Relaxed structures: HfS2

In HfS2, one Hf atom in 9 was replaced by Pd, Ba or Pt. All runs used one cell of 27 atoms, in which the atoms and the lattice relaxed.

Pd substituting for Hf in HfS2 (P-3m1), 1 in 9, relaxed in r2SCAN+rVV10:
{"group": "R-3m", "cell": {"a": 10.818, "c": 17.612}, "sites": [["Hf", "6c", 0, 0, 0.3348], ["Hf", "18f", 0, 0.3311, 0], ["Pd", "3a", 0, 0, 0], ["S", "18h", 0.106, 0.2121, 0.0803], ["S", "18h", 0.1096, 0.5548, 0.0828], ["S", "18h", 0.1108, 0.2215, 0.748]]}

Pd substituting for Hf in HfS2 (P-3m1), 1 in 9, relaxed in rVV10:
{"group": "R-3m", "cell": {"a": 10.936, "c": 17.506}, "sites": [["Hf", "6c", 0, 0, 0.3348], ["Hf", "18f", 0, 0.3311, 0], ["Pd", "3a", 0, 0, 0], ["S", "18h", 0.1069, 0.2138, 0.0823], ["S", "18h", 0.1096, 0.5548, 0.0841], ["S", "18h", 0.1108, 0.2216, 0.7494]]}

Ba substituting for Hf in HfS2 (P-3m1), 1 in 9, spin-polarized, relaxed in r2SCAN+rVV10:
27
Lattice="-5.5341 -3.195 -5.9583 5.5343 -3.1952 -5.9572 0.0001 -6.3901 5.9583" pbc="T T T"
Ba -0.015 -6.386 -10.21
S -0.014 -8.492 -7.553
S -1.839 -5.333 -7.553
S 1.809 -5.333 -7.553
Hf -0.015 -6.386 -6.061
S -1.831 -7.435 -4.64
S 1.802 -7.435 -4.639
S -0.014 -4.288 -4.64
S -0.015 -9.897 -4.458
S -3.055 -4.63 -4.457
S 3.025 -4.63 -4.458
S -0.015 -8.467 -1.487
S -1.817 -5.345 -1.488
S 1.787 -5.345 -1.487
S -3.828 -8.587 -1.219
S 3.798 -8.587 -1.22
S -0.015 -1.983 -1.219
Hf -1.862 -9.549 -0.148
Hf 1.832 -9.549 -0.149
Hf -3.678 -6.404 -0.149
Hf 3.648 -6.404 -0.149
Hf -1.831 -3.205 -0.149
Hf 1.801 -3.205 -0.148
Hf -0.015 -6.386 0.017
S -1.872 -7.458 1.356
S 1.842 -7.458 1.356
S -0.015 -4.242 1.356

Pt substituting for Hf in HfS2 (P-3m1), 1 in 9, relaxed in r2SCAN+rVV10:
{"group": "R-3m", "cell": {"a": 10.814, "c": 17.665}, "sites": [["Hf", "6c", 0, 0, 0.3346], ["Hf", "18f", 0, 0.3311, 0], ["Pt", "3a", 0, 0, 0], ["S", "18h", 0.1056, 0.2112, 0.0803], ["S", "18h", 0.1097, 0.5548, 0.0824], ["S", "18h", 0.1109, 0.2219, 0.7479]]}

Pt substituting for Hf in HfS2 (P-3m1), 1 in 9, relaxed in rVV10:
{"group": "R-3m", "cell": {"a": 10.932, "c": 17.538}, "sites": [["Hf", "6c", 0, 0, 0.3346], ["Hf", "18f", 0, 0.3311, 0], ["Pt", "3a", 0, 0, 0], ["S", "18h", 0.1064, 0.2129, 0.0823], ["S", "18h", 0.1097, 0.5548, 0.0838], ["S", "18h", 0.111, 0.2219, 0.7494]]}
